Relaxed structures: ZrTi3Te8

In ZrTi3Te8, every Te atom was replaced by S or Se. Each began in the structure of ZrTi3Te8, and the atoms and the lattice relaxed within its symmetry.

ZrTi3Te8 (R-3m), relaxed in rVV10:
{"group": "R-3m", "cell": {"a": 7.707, "c": 20.783}, "sites": [["Te", "6c", 0, 0, 0.2506], ["Te", "18h", 0.0102, 0.5051, 0.2479], ["Ti", "9e", 0, 0.5, 0], ["Zr", "3a", 0, 0, 0]]}

ZrTi3Te8 (R-3m), relaxed in r2SCAN+rVV10:
{"group": "R-3m", "cell": {"a": 7.643, "c": 20.799}, "sites": [["Te", "6c", 0, 0, 0.2521], ["Te", "18h", 0.0106, 0.5053, 0.2495], ["Ti", "9e", 0, 0.5, 0], ["Zr", "3a", 0, 0, 0]]}

ZrTi3Te8 (R-3m), relaxed in HSE06+D3(BJ):
{"group": "R-3m", "cell": {"a": 7.424, "c": 19.869}, "sites": [["Te", "6c", 0, 0, 0.2476], ["Te", "18h", 0.0109, 0.5055, 0.245], ["Ti", "9e", 0, 0.5, 0], ["Zr", "3a", 0, 0, 0]]}

ZrTi3S8 (R-3m), relaxed in rVV10:
{"group": "R-3m", "cell": {"a": 7.028, "c": 17.76}, "sites": [["S", "6c", 0, 0, 0.2545], ["S", "18h", 0.0133, 0.5067, 0.2523], ["Ti", "9e", 0, 0.5, 0], ["Zr", "3a", 0, 0, 0]]}

ZrTi3S8 (R-3m), relaxed in HSE06+D3(BJ):
{"group": "R-3m", "cell": {"a": 6.861, "c": 17.162}, "sites": [["S", "6c", 0, 0, 0.2526], ["S", "18h", 0.0142, 0.5071, 0.2505], ["Ti", "9e", 0, 0.5, 0], ["Zr", "3a", 0, 0, 0]]}

ZrTi3Se8 (R-3m), relaxed in rVV10:
{"group": "R-3m", "cell": {"a": 7.279, "c": 18.897}, "sites": [["Se", "6c", 0, 0, 0.2524], ["Se", "18h", 0.012, 0.506, 0.2498], ["Ti", "9e", 0, 0.5, 0], ["Zr", "3a", 0, 0, 0]]}

ZrTi3Se8 (R-3m), relaxed in r2SCAN+rVV10:
{"group": "R-3m", "cell": {"a": 7.213, "c": 18.882}, "sites": [["Se", "6c", 0, 0, 0.2538], ["Se", "18h", 0.0123, 0.5062, 0.2514], ["Ti", "9e", 0, 0.5, 0], ["Zr", "3a", 0, 0, 0]]}

ZrTi3Se8 (R-3m), relaxed in HSE06+D3(BJ):
{"group": "R-3m", "cell": {"a": 7.086, "c": 18.112}, "sites": [["Se", "6c", 0, 0, 0.2503], ["Se", "18h", 0.0128, 0.5064, 0.2479], ["Ti", "9e", 0, 0.5, 0], ["Zr", "3a", 0, 0, 0]]}
